Relaxed structures: Ca2IrAgC

One point defect at a time was put into Ca2IrAgC: C vacancy; Ir vacancy; Xe interstitial. The perfect cell has 30 atoms. Its lattice was held, and the atoms relaxed.

Ca2IrAgC (P4/mmm), relaxed in PBEsol (our DFT code):
{"group": "P4/mmm", "cell": {"a": 5.071, "c": 3.814}, "sites": [["Ag", "1c", 0.5, 0.5, 0], ["C", "1b", 0, 0, 0.5], ["Ca", "2e", 0, 0.5, 0.5], ["Ir", "1a", 0, 0, 0]]}

Ca2IrAgC (P4/mmm), relaxed in LDA (SIESTA):
{"group": "P4/mmm", "cell": {"a": 4.968, "c": 3.792}, "sites": [["Ag", "1c", 0.5, 0.5, 0], ["C", "1b", 0, 0, 0.5], ["Ca", "2e", 0, 0.5, 0.5], ["Ir", "1a", 0, 0, 0]]}

A neutral C vacancy in Ca2IrAgC (P4/mmm), 30-atom cell, relaxed in r2SCAN (our DFT code):
{"group": "I4/mmm", "cell": {"a": 7.27, "c": 22.929}, "sites": [["Ag", "4d", 0, 0.5, 0.25], ["Ag", "8g", 0, 0.5, 0.0834], ["C", "2b", 0, 0, 0.5], ["C", "4e", 0, 0, 0.1625], ["C", "4e", 0, 0, 0.3305], ["Ca", "8h", 0.248, 0.248, 0], ["Ca", "16m", 0.2489, 0.2489, 0.3335], ["Ir", "4e", 0, 0, 0.0808], ["Ir", "4e", 0, 0, 0.2459], ["Ir", "4e", 0, 0, 0.4163]]}

A neutral C vacancy in Ca2IrAgC (P4/mmm), 30-atom cell, relaxed in PBEsol (our DFT code):
{"group": "I4/mmm", "cell": {"a": 7.172, "c": 22.885}, "sites": [["Ag", "4d", 0, 0.5, 0.25], ["Ag", "8g", 0, 0.5, 0.083], ["C", "2b", 0, 0, 0.5], ["C", "4e", 0, 0, 0.1622], ["C", "4e", 0, 0, 0.3304], ["Ca", "8h", 0.2481, 0.2481, 0], ["Ca", "16m", 0.2488, 0.2488, 0.3336], ["Ir", "4e", 0, 0, 0.0804], ["Ir", "4e", 0, 0, 0.2458], ["Ir", "4e", 0, 0, 0.4161]]}

A neutral Ir vacancy in Ca2IrAgC (P4/mmm), 30-atom cell, relaxed in r2SCAN (our DFT code):
{"group": "I4/mmm", "cell": {"a": 7.27, "c": 22.929}, "sites": [["Ag", "4c", 0, 0.5, 0], ["Ag", "8g", 0, 0.5, 0.1681], ["C", "4e", 0, 0, 0.0855], ["C", "4e", 0, 0, 0.2494], ["C", "4e", 0, 0, 0.4171], ["Ca", "8f", 0.25, 0.25, 0.25], ["Ca", "16m", 0.2499, 0.2499, 0.4147], ["Ir", "2b", 0, 0, 0.5], ["Ir", "4e", 0, 0, 0.1662], ["Ir", "4e", 0, 0, 0.3337]]}

A neutral Ir vacancy in Ca2IrAgC (P4/mmm), 30-atom cell, relaxed in PBEsol (our DFT code):
{"group": "I4/mmm", "cell": {"a": 7.172, "c": 22.885}, "sites": [["Ag", "4c", 0, 0.5, 0], ["Ag", "8g", 0, 0.5, 0.1678], ["C", "4e", 0, 0, 0.0851], ["C", "4e", 0, 0, 0.2494], ["C", "4e", 0, 0, 0.417], ["Ca", "8f", 0.25, 0.25, 0.25], ["Ca", "16m", 0.2499, 0.2499, 0.085], ["Ir", "2b", 0, 0, 0.5], ["Ir", "4e", 0, 0, 0.1662], ["Ir", "4e", 0, 0, 0.3335]]}

A neutral Ir vacancy in Ca2IrAgC (P4/mmm), 30-atom cell, relaxed in LDA (SIESTA):
{"group": "I4/mmm", "cell": {"a": 7.026, "c": 22.754}, "sites": [["Ag", "4c", 0, 0.5, 0], ["Ag", "8g", 0, 0.5, 0.1679], ["C", "4e", 0, 0, 0.084], ["C", "4e", 0, 0, 0.2489], ["C", "4e", 0, 0, 0.4169], ["Ca", "8f", 0.25, 0.25, 0.25], ["Ca", "16m", 0.2497, 0.2497, 0.0846], ["Ir", "2b", 0, 0, 0.5], ["Ir", "4e", 0, 0, 0.1658], ["Ir", "4e", 0, 0, 0.3332]]}

A neutral Xe interstitial in Ca2IrAgC (P4/mmm), 30-atom cell, relaxed in r2SCAN (our DFT code):
{"group": "Imm2", "cell": {"a": 7.27, "b": 22.929, "c": 7.27}, "sites": [["Ag", "4d", 0, 0.1197, 0.5708], ["Ag", "4d", 0, 0.2446, 0.5365], ["Ag", "4d", 0, 0.4082, 0.4968], ["C", "2a", 0, 0, 0.9713], ["C", "2b", 0, 0.5, 0.9796], ["C", "4d", 0, 0.1663, 0.9994], ["C", "4d", 0, 0.3336, 0.0035], ["Ca", "4c", 0.2186, 0.5, 0.695], ["Ca", "4c", 0.2209, 0.5, 0.2562], ["Ca", "8e", 0.2291, 0.3237, 0.2747], ["Ca", "8e", 0.2463, 0.1647, 0.2586], ["Ir", "4d", 0, 0.0837, 0.9761], ["Ir", "4d", 0, 0.2499, 0.0056], ["Ir", "4d", 0, 0.4164, 0.9898], ["Xe", "2a", 0, 0, 0.4653]]}

A neutral Xe interstitial in Ca2IrAgC (P4/mmm), 30-atom cell, relaxed in PBEsol (our DFT code):
{"group": "Imm2", "cell": {"a": 7.172, "b": 22.885, "c": 7.172}, "sites": [["Ag", "4d", 0, 0.1177, 0.5738], ["Ag", "4d", 0, 0.2437, 0.5394], ["Ag", "4d", 0, 0.409, 0.4933], ["C", "2a", 0, 0, 0.9735], ["C", "2b", 0, 0.5, 0.9812], ["C", "4d", 0, 0.1664, 0.9976], ["C", "4d", 0, 0.3336, 0.0025], ["Ca", "4c", 0.218, 0.5, 0.696], ["Ca", "4c", 0.2224, 0.5, 0.2562], ["Ca", "8e", 0.2281, 0.3232, 0.2743], ["Ca", "8e", 0.2454, 0.1642, 0.2583], ["Ir", "4d", 0, 0.0837, 0.9767], ["Ir", "4d", 0, 0.25, 0.0017], ["Ir", "4d", 0, 0.4164, 0.9922], ["Xe", "2a", 0, 0, 0.4648]]}
